Crystal record: Sc4RuIr3 (I4/mmm)

The starting structure is a calculated one from the Alexandria database (agm005921658).

Our DFT code relaxed the cell in r2SCAN, with our DFT code's soft PAW datasets, plane waves to 500 eV, Gaussian smearing of 0.1 eV. A copy was also relaxed with PBEsol (our DFT code) and the machine-learned potential PET-OMat-S.

Computing times, on virtual CPUs of a shared AMD EPYC server
Method | k-points | One run
r2SCAN (our DFT code) | 9×9×9 | 45 s on 1 CPU
PBEsol (our DFT code) | 9×9×9 | 39 s on 1 CPU
r2SCAN+rVV10 (VASP) | 9×9×9 | not given
HLE17 (VASP) | 9×9×9 | not given
HSE06 (our DFT code) | 7×7×7 | 54 s on 8 CPUs
PET-OMat-S | n/a | under 1 s on 1 CPU
PBEsol+DMFT (w2dynamics) | 8×8×8 | not given
One run is the wall time to compute the 8-atom cell from scratch, at fixed geometry with those k-points, plus any analysis of its bands, orbitals and charges, which differs between methods. DMFT's k-points and times are for primitive cells, which can have fewer atoms, and one run covers its bands and all the iterations of its loop.

The resistivity is only the part that phonons cause in a perfect, ordered crystal, by the Boltzmann equation with harmonic phonons and no thermal expansion. In tests, half of 74 compounds measured 1.1 to 2 times r2SCAN's value, or 1.2 to 2.1 times PBEsol's, in part from their defects. A quarter measured more, carbides often several times as much, and a few about a third less than was computed. Spin-orbit coupling is left out, and can matter with Ir: in tests with Ta, W, Re, Ir and Pt, leaving it out put the resistivity 4 to 36% low. The mean over directions is the inverse of the mean conductivity, and is near a polycrystal's value.

Formation energy (eV/atom): r2SCAN gives −1.040, PBEsol gives −0.915, PET-OMat-S gives −0.928
Volume per atom (Å³): r2SCAN gives 16.45, PBEsol gives 16.08, PET-OMat-S gives 16.72
Resistivity from phonons at 300 K (mean over directions), in μΩ cm: r2SCAN gives 3.21, PBEsol gives 3.12
Bulk modulus (GPa): PBEsol gives 178, PET-OMat-S gives 161

It has no band gap in r2SCAN. It has none in HSE06 either. Dynamical mean-field theory (PBEsol+DMFT in w2dynamics; U = 4.7 eV and J = 0.62 eV on Ru d) describes the paramagnet at 600 K. Such results depend on U and J. The paramagnet is a Fermi liquid. It has a mass enhancement of 1.0 and no large unscreened d moment.

At 0 K, r2SCAN finds no imaginary vibration in a supercell of 216 atoms.

{"space_group": "I4/mmm (No. 139)", "abc_angstrom": [4.529, 4.529, 12.831], "angles": [90, 90, 90], "sites": [["Sc", "8g", 0, 0.5, 0.1238], ["Ru", "2a", 0, 0, 0], ["Ir", "2b", 0, 0, 0.5], ["Ir", "4e", 0, 0, 0.2497]]}